Monoclinic NaCoNi2O6 from first principles

The starting structure is a calculated one, made by putting other elements into a structure from the Materials Project or the Crystallography Open Database and relaxing it with the learned potential PET-OMat.

How was it computed?
We optimised the atoms and lattice with plane-wave r2SCAN in our DFT code, keeping the symmetry. For comparison we relaxed it with the hybrid HSE06 (our DFT code) and PBEsol (our DFT code).

Computing times, on virtual CPUs of a shared AMD EPYC server
Method | k-points | One run
r2SCAN (our DFT code) | 6×6×5 | 46 s on 1 CPU
r2SCAN (VASP) | 6×6×5 | not given
PBEsol (our DFT code) | 6×6×5 | 26 s on 1 CPU
r2SCAN+rVV10 (our DFT code) | 6×6×5 | 28 s on 1 CPU
TASK (VASP) | 6×6×5 | not given
HSE06 (our DFT code) | 6×6×5 | 87 s on 2 CPUs
HSE12s (our DFT code) | 3×3×3 | 41 s on 1 CPU
One run is the wall time to compute the 10-atom cell from scratch, at fixed geometry with those k-points, plus any analysis of its bands, orbitals and charges, which differs between methods. Semilocal runs correct the energies, forces and stresses of HSE12s (our DFT code) for a coarse k-mesh, and a single run's time leaves them out.

The properties listed below are for a state with no moment on Co or Ni.

Where are the atoms?
data_NaCoNi2O6
_symmetry_space_group_name_H-M 'C2/m'
_symmetry_Int_Tables_number 12
_cell_length_a 4.813
_cell_length_b 8.337
_cell_length_c 5.82
_cell_angle_alpha 90
_cell_angle_beta 106.18
_cell_angle_gamma 90
loop_
_atom_site_label
_atom_site_fract_x
_atom_site_fract_y
_atom_site_fract_z
O1 0.2201 0 0.6719
O2 0.2732 0.1669 0.3278
Na1 0 0 0
Co1 0 0.5 0.5
Ni1 0 0.1673 0.5

What does the calculation predict?
Property | r2SCAN | HSE06 | PBEsol
Band gap (eV) | 1.16 | 2.93 | 0.73
Formation energy (eV/atom) | −1.281 | −1.144 | −1.134
Volume per atom (Å³) | 11.21 | 11.25 | 11.32
Bulk modulus (GPa) | n/a | n/a | 73
Harmonic-mean electron mass (m_e) | 3.020 | n/a | 2.495
Shear modulus (GPa) | n/a | n/a | 40

In r2SCAN the gap is indirect; the valence edge is mainly Co d and O p; the conduction edge is mainly Ni d and O p. The machine-learned potential SevenNet-l3i5 disagrees on the bulk modulus, giving 46 GPa.

What is known of its stability?
At 0 K, PBEsol finds no imaginary vibration at the zone centre.